Relaxed structures: Sr2RhAl

In Sr2RhAl, every Rh atom was replaced by Pt or Au. Each began in the structure of Sr2RhAl, and the atoms and the lattice relaxed within its symmetry.

Sr2RhAl (R3m), relaxed in r2SCAN (our DFT code):
{"group": "R3m", "cell": {"a": 4.283, "c": 25.137}, "sites": [["Al", "3a", 0, 0, 0.7545], ["Rh", "3a", 0, 0, 0.4209], ["Sr", "3a", 0, 0, 0.0011], ["Sr", "3a", 0, 0, 0.1746]]}

Sr2RhAl (R3m), relaxed in LDA (our DFT code):
{"group": "R3m", "cell": {"a": 4.214, "c": 23.952}, "sites": [["Al", "3a", 0, 0, 0.2454], ["Rh", "3a", 0, 0, 0.5792], ["Sr", "3a", 0, 0, 0.8243], ["Sr", "3a", 0, 0, 0]]}

Sr2RhAl (R3m), relaxed in MS-PBEl (VASP):
{"group": "R3m", "cell": {"a": 4.306, "c": 25.287}, "sites": [["Al", "3a", 0, 0, 0.2455], ["Rh", "3a", 0, 0, 0.579], ["Sr", "3a", 0, 0, 0.8255], ["Sr", "3a", 0, 0, 0.9989]]}

Sr2PtAl (R3m), relaxed in PBEsol (GPAW):
{"group": "R3m", "cell": {"a": 4.34, "c": 24.233}, "sites": [["Al", "3a", 0, 0, 0.7545], ["Pt", "3a", 0, 0, 0.421], ["Sr", "3a", 0, 0, 0.0007], ["Sr", "3a", 0, 0, 0.1749]]}

Sr2PtAl (R3m), relaxed in LDA (our DFT code):
{"group": "R3m", "cell": {"a": 4.296, "c": 23.677}, "sites": [["Al", "3a", 0, 0, 0.7545], ["Pt", "3a", 0, 0, 0.421], ["Sr", "3a", 0, 0, 0.0006], ["Sr", "3a", 0, 0, 0.175]]}

Sr2PtAl (R3m), relaxed in MS-PBEl (VASP):
{"group": "R3m", "cell": {"a": 4.36, "c": 25.227}, "sites": [["Al", "3a", 0, 0, 0.7545], ["Pt", "3a", 0, 0, 0.421], ["Sr", "3a", 0, 0, 0.0013], ["Sr", "3a", 0, 0, 0.1743]]}

Sr2AuAl (R3m), relaxed in PBEsol (GPAW):
{"group": "R3m", "cell": {"a": 4.512, "c": 23.493}, "sites": [["Al", "3a", 0, 0, 0.7545], ["Au", "3a", 0, 0, 0.421], ["Sr", "3a", 0, 0, 0.001], ["Sr", "3a", 0, 0, 0.1746]]}

Sr2AuAl (R3m), relaxed in LDA (our DFT code):
{"group": "R3m", "cell": {"a": 4.456, "c": 22.965}, "sites": [["Al", "3a", 0, 0, 0.2455], ["Au", "3a", 0, 0, 0.579], ["Sr", "3a", 0, 0, 0.8248], ["Sr", "3a", 0, 0, 0.9996]]}

Sr2AuAl (R3m), relaxed in MS-PBEl (VASP):
{"group": "R3m", "cell": {"a": 4.538, "c": 24.636}, "sites": [["Al", "3a", 0, 0, 0.2455], ["Au", "3a", 0, 0, 0.579], ["Sr", "3a", 0, 0, 0.8267], ["Sr", "3a", 0, 0, 0.9977]]}

Sr2AuAl (R3m), held on the lattice of Sr2RhAl, relaxed in r2SCAN (our DFT code):
{"group": "R3m", "cell": {"a": 4.282, "c": 25.147}, "sites": [["Al", "3a", 0, 0, 0.7544], ["Au", "3a", 0, 0, 0.4212], ["Sr", "3a", 0, 0, 0.1788], ["Sr", "3a", 0, 0, 0.9967]]}

Sr2AuAl (R3m), held on the lattice of Sr2RhAl, relaxed in PBEsol (GPAW):
{"group": "R3m", "cell": {"a": 4.268, "c": 24.444}, "sites": [["Al", "3a", 0, 0, 0.2456], ["Au", "3a", 0, 0, 0.5788], ["Sr", "3a", 0, 0, 0.0038], ["Sr", "3a", 0, 0, 0.8207]]}

Sr2AuAl (R3m), held on the lattice of Sr2RhAl, relaxed in LDA (our DFT code):
{"group": "R3m", "cell": {"a": 4.214, "c": 23.944}, "sites": [["Al", "3a", 0, 0, 0.7543], ["Au", "3a", 0, 0, 0.4214], ["Sr", "3a", 0, 0, 0.1795], ["Sr", "3a", 0, 0, 0.9959]]}

Sr2AuAl (R3m), held on the lattice of Sr2RhAl, relaxed in MS-PBEl (VASP):
{"group": "R3m", "cell": {"a": 4.306, "c": 25.285}, "sites": [["Al", "3a", 0, 0, 0.7544], ["Au", "3a", 0, 0, 0.4213], ["Sr", "3a", 0, 0, 0.1789], ["Sr", "3a", 0, 0, 0.9966]]}
